Crystal record: Cu2TlAlSe4 (I-42m)

This crystal was derived from Cu2InAlSe4 (I-42m) by replacing In by Tl.

How was it computed?
The geometry is from r2SCAN (our DFT code, 500 eV cutoff) under symmetry constraints. Values from the hybrid HSE06 (our DFT code), PBEsol (our DFT code) and the machine-learned potential PET-OMat-S follow a separate relaxation.

Computing times, on virtual CPUs of a shared AMD EPYC server
Method | k-points | One run
r2SCAN (our DFT code) | 6×6×6 | 75 s on 1 CPU
r2SCAN (GPAW) | 6×6×6 | not given
PBEsol (our DFT code) | 6×6×6 | 53 s on 1 CPU
SCAN (VASP) | 6×6×6 | not given
TASK (GPAW) | 6×6×6 | not given
PBE0 (our DFT code) | 3×3×3 | 72 s on 1 CPU
HSE06 (our DFT code) | 3×3×3 | 65 s on 1 CPU
PET-OMat-S | n/a | under 1 s on 1 CPU
One run is the wall time to compute the 8-atom cell from scratch, at fixed geometry with those k-points, plus any analysis of its bands, orbitals and charges, which differs between methods. Semilocal runs correct the energies, forces and stresses of PBE0 (our DFT code) and HSE06 (our DFT code) for a coarse k-mesh, and a single run's time leaves them out.

Spin-orbit coupling is left out of the properties listed below, though the crystal holds Tl. The HSE06 k-mesh is coarse, which can put its gap about 0.1 eV off.

Where are the atoms?
The crystal is tetragonal, I-42m (No. 121), with a = 5.779 Å, c = 11.294 Å. Its sites are Al 2b (0, 0, 1/2); Cu 4d (0, 1/2, 1/4); Se 8i (0.273, 0.273, 0.1366); Tl 2a (0, 0, 0). Al has 4 Se at 2.41 Å; Tl has 4 Se at 2.72 Å; Cu has 4 Se at 2.42 Å.

What does the calculation predict?
Property | Method and value
Band gap (eV) | r2SCAN gives 0.00, HSE06 gives 0.55, PBEsol gives 0.00
Formation energy (eV/atom) | r2SCAN gives −0.521, HSE06 gives −0.564, PBEsol gives −0.395, PET-OMat-S gives −0.425
Volume per atom (Å³) | r2SCAN gives 23.58, HSE06 gives 23.68, PBEsol gives 23.12, PET-OMat-S gives 24.26
Bulk modulus (GPa) | PBEsol gives 64, PET-OMat-S gives 54
Harmonic-mean electron mass (m_e) | HSE06 gives 0.088
Harmonic-mean hole mass (m_e) | HSE06 gives 0.24
Shear modulus (GPa) | PBEsol gives 23, PET-OMat-S gives 22

It has no band gap in r2SCAN. PBE0 typically makes a semiconductor's gap 0.5 eV too wide. The hybrid PBE0 in our DFT code disagrees on the band gap, giving 1.20 eV.

What is known of its stability?
At 0 K, r2SCAN finds no imaginary vibration at the zone centre.